Relaxed structures: Li6PtPb2

In Li6PtPb2, one Pb atom in 6 was replaced by Ge, Sn or Sb. All runs used one cell of 27 atoms, in which the atoms and the lattice relaxed.

Li6PtPb2 (P-62m), relaxed in PBEsol (GPAW):
{"group": "P-62m", "cell": {"a": 7.767, "c": 3.136}, "sites": [["Li", "3f", 0, 0.2668, 0], ["Li", "3g", 0, 0.6445, 0.5], ["Pb", "2c", "1/3", "2/3", 0], ["Pt", "1b", 0, 0, 0.5]]}

Li6PtPb2 (P-62m), relaxed in LDA (VASP):
{"group": "P-62m", "cell": {"a": 7.646, "c": 3.107}, "sites": [["Li", "3f", 0, 0.7349, 0], ["Li", "3g", 0, 0.3541, 0.5], ["Pb", "2c", "1/3", "2/3", 0], ["Pt", "1b", 0, 0, 0.5]]}

Ge substituting for Pb in Li6PtPb2 (P-62m), 1 in 6, relaxed in PBEsol (GPAW) (doubtful: the cells may differ in a second way, such as a distortion that only some of them made, so their differences needn't come from the stated change):
{"group": "P-6", "cell": {"a": 7.71, "c": 9.31}, "sites": [["Ge", "1a", 0, 0, 0], ["Li", "3j", 0.3704, 0.0498, 0], ["Li", "3k", 0.0215, 0.6932, 0.5], ["Li", "6l", 0.0208, 0.695, 0.1578], ["Li", "6l", 0.4072, 0.0717, 0.3289], ["Pb", "1c", "1/3", "2/3", 0], ["Pb", "2g", 0, 0, 0.325], ["Pb", "2h", "1/3", "2/3", 0.3336], ["Pt", "1f", "2/3", "1/3", 0.5], ["Pt", "2i", "2/3", "1/3", 0.1456]]}

Ge substituting for Pb in Li6PtPb2 (P-62m), 1 in 6, relaxed in LDA (VASP) (doubtful: the cells may differ in a second way, such as a distortion that only some of them made, so their differences needn't come from the stated change):
{"group": "P-6", "cell": {"a": 7.587, "c": 9.222}, "sites": [["Ge", "1a", 0, 0, 0], ["Li", "3j", 0.3719, 0.052, 0], ["Li", "3k", 0.019, 0.6905, 0.5], ["Li", "6l", 0.0195, 0.6947, 0.1572], ["Li", "6l", 0.409, 0.073, 0.3285], ["Pb", "1c", "1/3", "2/3", 0], ["Pb", "2g", 0, 0, 0.3256], ["Pb", "2h", "1/3", "2/3", 0.3335], ["Pt", "1f", "2/3", "1/3", 0.5], ["Pt", "2i", "2/3", "1/3", 0.1469]]}

Sn substituting for Pb in Li6PtPb2 (P-62m), 1 in 6, relaxed in PBEsol (GPAW) (doubtful: the cells may differ in a second way, such as a distortion that only some of them made, so their differences needn't come from the stated change):
{"group": "P-6", "cell": {"a": 7.759, "c": 9.4}, "sites": [["Li", "3j", 0.3839, 0.0532, 0], ["Li", "3k", 0.0224, 0.6906, 0.5], ["Li", "6l", 0.0211, 0.6899, 0.1625], ["Li", "6l", 0.4067, 0.0728, 0.3295], ["Pb", "1c", "1/3", "2/3", 0], ["Pb", "2g", 0, 0, 0.3307], ["Pb", "2h", "1/3", "2/3", 0.3335], ["Pt", "1f", "2/3", "1/3", 0.5], ["Pt", "2i", "2/3", "1/3", 0.147], ["Sn", "1a", 0, 0, 0]]}

Sn substituting for Pb in Li6PtPb2 (P-62m), 1 in 6, relaxed in LDA (VASP) (doubtful: the cells may differ in a second way, such as a distortion that only some of them made, so their differences needn't come from the stated change):
{"group": "P-6", "cell": {"a": 7.637, "c": 9.314}, "sites": [["Li", "3j", 0.3854, 0.0549, 0], ["Li", "3k", 0.0201, 0.6883, 0.5], ["Li", "6l", 0.0193, 0.6885, 0.1621], ["Li", "6l", 0.4089, 0.0749, 0.3293], ["Pb", "1c", "1/3", "2/3", 0], ["Pb", "2g", 0, 0, 0.3311], ["Pb", "2h", "1/3", "2/3", 0.3335], ["Pt", "1f", "2/3", "1/3", 0.5], ["Pt", "2i", "2/3", "1/3", 0.1475], ["Sn", "1a", 0, 0, 0]]}

Sb substituting for Pb in Li6PtPb2 (P-62m), 1 in 6, relaxed in PBEsol (GPAW) (doubtful: the cells may differ in a second way, such as a distortion that only some of them made, so their differences needn't come from the stated change):
{"group": "P-6", "cell": {"a": 7.774, "c": 9.376}, "sites": [["Li", "3j", 0.3815, 0.0524, 0], ["Li", "3k", 0.0208, 0.6886, 0.5], ["Li", "6l", 0.02, 0.6897, 0.1618], ["Li", "6l", 0.4077, 0.0724, 0.3313], ["Pb", "1c", "1/3", "2/3", 0], ["Pb", "2g", 0, 0, 0.3341], ["Pb", "2h", "1/3", "2/3", 0.3351], ["Pt", "1f", "2/3", "1/3", 0.5], ["Pt", "2i", "2/3", "1/3", 0.1472], ["Sb", "1a", 0, 0, 0]]}

Sb substituting for Pb in Li6PtPb2 (P-62m), 1 in 6, relaxed in LDA (VASP) (doubtful: the cells may differ in a second way, such as a distortion that only some of them made, so their differences needn't come from the stated change):
{"group": "P-6", "cell": {"a": 7.646, "c": 9.311}, "sites": [["Li", "3j", 0.3834, 0.0549, 0], ["Li", "3k", 0.0187, 0.6864, 0.5], ["Li", "6l", 0.0186, 0.6885, 0.1613], ["Li", "6l", 0.4102, 0.0748, 0.3311], ["Pb", "1c", "1/3", "2/3", 0], ["Pb", "2g", 0, 0, 0.3345], ["Pb", "2h", "1/3", "2/3", 0.335], ["Pt", "1f", "2/3", "1/3", 0.5], ["Pt", "2i", "2/3", "1/3", 0.1479], ["Sb", "1a", 0, 0, 0]]}
